Relaxed structures: Mo

Films of Mo with (111) faces were cut to different thicknesses. Each has the bulk's composition, and bare surfaces. The in-plane lattice was held at the bulk's, and all atoms relaxed.

The (111) surface of Mo (Im-3m), 5.5 Å film, relaxed in PBE (VASP):
6
Lattice="4.4726 0 0 -2.2363 3.8734 0 0 0 17.5648" pbc="T T F"
Mo 2.236 1.291 6.799
Mo 0 2.582 7.531
Mo 0 0 8.229
Mo 2.236 1.291 9.336
Mo 0 2.582 10.033
Mo 0 0 10.766

The (111) surface of Mo (Im-3m), 6.4 Å film, relaxed in PBE (VASP):
7
Lattice="4.4726 0 0 -2.2363 3.8734 0 0 0 18.4778" pbc="T T F"
Mo 2.236 1.291 6.706
Mo 0 2.582 7.508
Mo 0 0 8.252
Mo 2.236 1.291 9.239
Mo 0 2.582 10.225
Mo 0 0 10.97
Mo 2.236 1.291 11.772
